Crystal record: Mg2AuGaSe4 (I-42m)

The starting structure is a calculated one from the Alexandria database (agm004872741).

We optimised the atoms and lattice with plane-wave HSE06 in our DFT code, keeping the symmetry. For comparison we relaxed it with r2SCAN (our DFT code), the machine-learned potential PET-OMat-S+D3(BJ) and r2SCAN+D3(BJ) (our DFT code).

Computing times, on virtual CPUs of a shared AMD EPYC server
Method | k-points | One run
HSE06 (our DFT code) | 6×6×6 | 1.9 min on 6 CPUs
r2SCAN (our DFT code) | 6×6×6 | 88 s on 1 CPU
r2SCAN+D3(BJ) (our DFT code) | 6×6×6 | 41 s on 1 CPU
MS1 (VASP) | 6×6×6 | not given
MN15 (VASP) | 3×3×3 | not given
PET-OMat-S+D3(BJ) | n/a | under 1 s on 1 CPU
One run is the wall time to compute the 8-atom cell from scratch, at fixed geometry with those k-points, plus any analysis of its bands, orbitals and charges, which differs between methods. Semilocal runs correct the energies, forces and stresses of MN15 (VASP) for a coarse k-mesh, and a single run's time leaves them out.

Tetragonal, I-42m (No. 121), with a = 5.966 Å, c = 11.443 Å
Mg 4d (0, 1/2, 1/4)
Ga 2b (0, 0, 1/2)
Se 8i (0.266, 0.266, 0.1221)
Au 2a (0, 0, 0)

Mg has 4 Se at 2.57 Å; Ga has 4 Se at 2.42 Å; Au has 4 Se at 2.64 Å.

Property | HSE06 | r2SCAN | PET-OMat-S+D3(BJ) | r2SCAN+D3(BJ)
Band gap (eV) | 1.84 | 1.35 | n/a | 1.41
Formation energy (eV/atom) | −0.916 | −0.918 | −0.742 | −0.904
Volume per atom (Å³) | 25.45 | 25.34 | 25.06 | 24.92
Bulk modulus (GPa) | n/a | n/a | 56 | n/a
Harmonic-mean electron mass (m_e) | n/a | 0.142 | n/a | 0.145
Long-wavelength refractive index | n/a | n/a | n/a | 2.55
Shear modulus (GPa) | n/a | n/a | 16 | n/a
Debye temperature from elasticity (K) | n/a | n/a | 204 | n/a
Highest TO phonon at Γ (cm⁻¹) | 282 | 284 | 292 | 292

In HSE06 the gap is direct. MN15 typically makes a semiconductor's gap 1.1 eV too wide. The hybrid MN15 in the program VASP disagrees on the band gap, giving 3.26 eV. All-electron LDA in the program FLEUR disagrees on the band gap, giving 0.69 eV.

At 0 K, HSE06 finds no imaginary vibration at the zone centre, though PBEsol in our DFT code finds a vibration that is very soft or unstable.